Relaxed structures: BaCu2S2

In BaCu2S2, every Cu atom was replaced by Ag or Au. Each began in the structure of BaCu2S2, and the atoms and the lattice relaxed within its symmetry.

BaAg2S2 (I41/amd), relaxed in r2SCAN:
{"group": "I4_1/amd", "origin": 2, "cell": {"a": 6.412, "c": 13.045}, "sites": [["Ag", "8c", 0, 0, 0], ["Ba", "4b", 0, 0.25, 0.375], ["S", "8e", 0, 0.25, 0.1345]]}
